Relaxed structures: Bi2Sb4SeTe8

One point defect at a time was put into Bi2Sb4SeTe8: Sb-on-Te antisite (site 3 of 8); Cu interstitial. The perfect cell has 45 atoms. Its lattice was held, and the atoms relaxed.

Bi2Sb4SeTe8 (P3m1), relaxed in r2SCAN+D3(BJ)-ATM (our DFT code):
{"group": "P3m1", "cell": {"a": 4.295, "c": 30.923}, "sites": [["Bi", "1b", "1/3", "2/3", 0.0667], ["Bi", "1c", "2/3", "1/3", 0.7255], ["Sb", "1a", 0, 0, 0.4043], ["Sb", "1a", 0, 0, 0.5941], ["Sb", "1b", "1/3", "2/3", 0.2764], ["Sb", "1c", "2/3", "1/3", 0.9354], ["Se", "1b", "1/3", "2/3", 0.4496], ["Te", "1a", 0, 0, 0.2215], ["Te", "1a", 0, 0, 0.7827], ["Te", "1a", 0, 0, 0.9995], ["Te", "1b", "1/3", "2/3", 0.6584], ["Te", "1b", "1/3", "2/3", 0.8813], ["Te", "1c", "2/3", "1/3", 0.1239], ["Te", "1c", "2/3", "1/3", 0.3408], ["Te", "1c", "2/3", "1/3", 0.5401]]}

A neutral Sb-on-Te antisite (site 3 of 8) in Bi2Sb4SeTe8 (P3m1), 45-atom cell, relaxed in r2SCAN+D3(BJ) (our DFT code):
{"group": "P31m", "cell": {"a": 7.433, "c": 30.757}, "sites": [["Bi", "3c", 0, 0.3281, 0.0658], ["Bi", "3c", 0, 0.667, 0.7268], ["Sb", "1a", 0, 0, 0.404], ["Sb", "1a", 0, 0, 0.5943], ["Sb", "1a", 0, 0, 0.9981], ["Sb", "2b", "1/3", "2/3", 0.404], ["Sb", "2b", "1/3", "2/3", 0.5943], ["Sb", "3c", 0, 0.3331, 0.2752], ["Sb", "3c", 0, 0.6791, 0.9367], ["Se", "3c", 0, 0.3334, 0.4499], ["Te", "1a", 0, 0, 0.2198], ["Te", "1a", 0, 0, 0.7845], ["Te", "2b", "1/3", "2/3", 0.22], ["Te", "2b", "1/3", "2/3", 0.7844], ["Te", "2b", "1/3", "2/3", 0.9992], ["Te", "3c", 0, 0.3299, 0.8811], ["Te", "3c", 0, 0.3334, 0.659], ["Te", "3c", 0, 0.6667, 0.3403], ["Te", "3c", 0, 0.6668, 0.5397], ["Te", "3c", 0, 0.6672, 0.124]]}

A neutral Sb-on-Te antisite (site 3 of 8) in Bi2Sb4SeTe8 (P3m1), 45-atom cell, relaxed in rVV10 (our DFT code):
{"group": "P31m", "cell": {"a": 7.619, "c": 30.455}, "sites": [["Bi", "3c", 0, 0.3281, 0.0671], ["Bi", "3c", 0, 0.6671, 0.7286], ["Sb", "1a", 0, 0, 0.4059], ["Sb", "1a", 0, 0, 0.5924], ["Sb", "1a", 0, 0, 0.9985], ["Sb", "2b", "1/3", "2/3", 0.4058], ["Sb", "2b", "1/3", "2/3", 0.5924], ["Sb", "3c", 0, 0.3331, 0.2729], ["Sb", "3c", 0, 0.679, 0.9347], ["Se", "3c", 0, 0.333, 0.4535], ["Te", "1a", 0, 0, 0.2162], ["Te", "1a", 0, 0, 0.7878], ["Te", "2b", "1/3", "2/3", 0.2166], ["Te", "2b", "1/3", "2/3", 0.7877], ["Te", "2b", "1/3", "2/3", 0], ["Te", "3c", 0, 0.3302, 0.8778], ["Te", "3c", 0, 0.3333, 0.6593], ["Te", "3c", 0, 0.6666, 0.3406], ["Te", "3c", 0, 0.6667, 0.5365], ["Te", "3c", 0, 0.6669, 0.127]]}

A neutral Sb-on-Te antisite (site 3 of 8) in Bi2Sb4SeTe8 (P3m1), 45-atom cell, relaxed in r2SCAN+D3(BJ)-ATM (our DFT code):
{"group": "P31m", "cell": {"a": 7.44, "c": 30.923}, "sites": [["Bi", "3c", 0, 0.3282, 0.0657], ["Bi", "3c", 0, 0.667, 0.7264], ["Sb", "1a", 0, 0, 0.4038], ["Sb", "1a", 0, 0, 0.5945], ["Sb", "1a", 0, 0, 0.998], ["Sb", "2b", "1/3", "2/3", 0.4038], ["Sb", "2b", "1/3", "2/3", 0.5945], ["Sb", "3c", 0, 0.3331, 0.2756], ["Sb", "3c", 0, 0.6792, 0.9369], ["Se", "3c", 0, 0.3334, 0.4494], ["Te", "1a", 0, 0, 0.2205], ["Te", "1a", 0, 0, 0.7838], ["Te", "2b", "1/3", "2/3", 0.2207], ["Te", "2b", "1/3", "2/3", 0.7837], ["Te", "2b", "1/3", "2/3", 0.9991], ["Te", "3c", 0, 0.3298, 0.8816], ["Te", "3c", 0, 0.3335, 0.6589], ["Te", "3c", 0, 0.6667, 0.3404], ["Te", "3c", 0, 0.6668, 0.5403], ["Te", "3c", 0, 0.6672, 0.1234]]}

A neutral Sb-on-Te antisite (site 3 of 8) in Bi2Sb4SeTe8 (P3m1), 45-atom cell, relaxed in LDA (CP2K):
{"group": "P31m", "cell": {"a": 7.417, "c": 29.438}, "sites": [["Bi", "3c", 0, 0.3266, 0.0672], ["Bi", "3c", 0, 0.6674, 0.7284], ["Sb", "1a", 0, 0, 0.4063], ["Sb", "1a", 0, 0, 0.5919], ["Sb", "1a", 0, 0, 0.9987], ["Sb", "2b", "1/3", "2/3", 0.4063], ["Sb", "2b", "1/3", "2/3", 0.5919], ["Sb", "3c", 0, 0.3328, 0.2733], ["Sb", "3c", 0, 0.6772, 0.9348], ["Se", "3c", 0, 0.3329, 0.4552], ["Te", "1a", 0, 0, 0.2151], ["Te", "1a", 0, 0, 0.789], ["Te", "2b", "1/3", "2/3", 0.2156], ["Te", "2b", "1/3", "2/3", 0.7886], ["Te", "2b", "1/3", "2/3", 0.9996], ["Te", "3c", 0, 0.3316, 0.8767], ["Te", "3c", 0, 0.3335, 0.6586], ["Te", "3c", 0, 0.6665, 0.341], ["Te", "3c", 0, 0.6667, 0.1284], ["Te", "3c", 0, 0.6668, 0.5347]]}

A neutral Cu interstitial in Bi2Sb4SeTe8 (P3m1), 45-atom cell, relaxed in r2SCAN+D3(BJ) (our DFT code):
{"group": "P31m", "cell": {"a": 7.433, "c": 30.757}, "sites": [["Bi", "1a", 0, 0, 0.0693], ["Bi", "2b", "1/3", "2/3", 0.0675], ["Bi", "3c", 0, 0.3299, 0.7179], ["Cu", "1a", 0, 0, 0.8015], ["Sb", "1a", 0, 0, 0.277], ["Sb", "2b", "1/3", "2/3", 0.2768], ["Sb", "3c", 0, 0.343, 0.9364], ["Sb", "3c", 0, 0.6648, 0.5873], ["Sb", "3c", 0, 0.6666, 0.4035], ["Se", "1a", 0, 0, 0.4494], ["Se", "2b", "1/3", "2/3", 0.4493], ["Te", "1a", 0, 0, 0.6544], ["Te", "1a", 0, 0, 0.8839], ["Te", "2b", "1/3", "2/3", 0.6542], ["Te", "2b", "1/3", "2/3", 0.8806], ["Te", "3c", 0, 0.3322, 0.5339], ["Te", "3c", 0, 0.3333, 0.3406], ["Te", "3c", 0, 0.3346, 0.1254], ["Te", "3c", 0, 0.6649, 0.7786], ["Te", "3c", 0, 0.6668, 0.2218], ["Te", "3c", 0, 0.6684, 0.9997]]}

A neutral Cu interstitial in Bi2Sb4SeTe8 (P3m1), 45-atom cell, relaxed in rVV10 (our DFT code):
{"group": "P31m", "cell": {"a": 7.619, "c": 30.455}, "sites": [["Bi", "1a", 0, 0, 0.0717], ["Bi", "2b", "1/3", "2/3", 0.0696], ["Bi", "3c", 0, 0.3303, 0.7195], ["Cu", "1a", 0, 0, 0.7991], ["Sb", "1a", 0, 0, 0.274], ["Sb", "2b", "1/3", "2/3", 0.2739], ["Sb", "3c", 0, 0.3447, 0.9357], ["Sb", "3c", 0, 0.6654, 0.5855], ["Sb", "3c", 0, 0.6665, 0.4043], ["Se", "1a", 0, 0, 0.4514], ["Se", "2b", "1/3", "2/3", 0.4514], ["Te", "1a", 0, 0, 0.6547], ["Te", "1a", 0, 0, 0.884], ["Te", "2b", "1/3", "2/3", 0.6549], ["Te", "2b", "1/3", "2/3", 0.8781], ["Te", "3c", 0, 0.3324, 0.531], ["Te", "3c", 0, 0.3334, 0.3398], ["Te", "3c", 0, 0.3346, 0.1289], ["Te", "3c", 0, 0.6617, 0.782], ["Te", "3c", 0, 0.6668, 0.2178], ["Te", "3c", 0, 0.669, 0.001]]}

A neutral Cu interstitial in Bi2Sb4SeTe8 (P3m1), 45-atom cell, relaxed in r2SCAN+D3(BJ)-ATM (our DFT code):
{"group": "P31m", "cell": {"a": 7.44, "c": 30.923}, "sites": [["Bi", "1a", 0, 0, 0.0689], ["Bi", "2b", "1/3", "2/3", 0.0671], ["Bi", "3c", 0, 0.3298, 0.7177], ["Cu", "1a", 0, 0, 0.8019], ["Sb", "1a", 0, 0, 0.2774], ["Sb", "2b", "1/3", "2/3", 0.2771], ["Sb", "3c", 0, 0.3427, 0.9365], ["Sb", "3c", 0, 0.6647, 0.5877], ["Sb", "3c", 0, 0.6666, 0.4034], ["Se", "1a", 0, 0, 0.449], ["Se", "2b", "1/3", "2/3", 0.4489], ["Te", "1a", 0, 0, 0.6545], ["Te", "1a", 0, 0, 0.884], ["Te", "2b", "1/3", "2/3", 0.6542], ["Te", "2b", "1/3", "2/3", 0.8811], ["Te", "3c", 0, 0.3322, 0.5345], ["Te", "3c", 0, 0.3333, 0.3407], ["Te", "3c", 0, 0.3345, 0.1246], ["Te", "3c", 0, 0.6659, 0.778], ["Te", "3c", 0, 0.6668, 0.2224], ["Te", "3c", 0, 0.6683, 0.9996]]}

A neutral Cu interstitial in Bi2Sb4SeTe8 (P3m1), 45-atom cell, relaxed in LDA (CP2K):
{"group": "P31m", "cell": {"a": 7.417, "c": 29.438}, "sites": [["Bi", "1a", 0, 0, 0.0721], ["Bi", "2b", "1/3", "2/3", 0.0701], ["Bi", "3c", 0, 0.33, 0.719], ["Cu", "1a", 0, 0, 0.7968], ["Sb", "1a", 0, 0, 0.2746], ["Sb", "2b", "1/3", "2/3", 0.2745], ["Sb", "3c", 0, 0.3437, 0.9361], ["Sb", "3c", 0, 0.6655, 0.5849], ["Sb", "3c", 0, 0.6666, 0.4046], ["Se", "1a", 0, 0, 0.4531], ["Se", "2b", "1/3", "2/3", 0.4531], ["Te", "1a", 0, 0, 0.6533], ["Te", "1a", 0, 0, 0.8828], ["Te", "2b", "1/3", "2/3", 0.6539], ["Te", "2b", "1/3", "2/3", 0.8772], ["Te", "3c", 0, 0.3323, 0.5289], ["Te", "3c", 0, 0.3334, 0.3404], ["Te", "3c", 0, 0.3347, 0.1306], ["Te", "3c", 0, 0.6597, 0.7827], ["Te", "3c", 0, 0.6669, 0.2171], ["Te", "3c", 0, 0.6693, 0.0013]]}
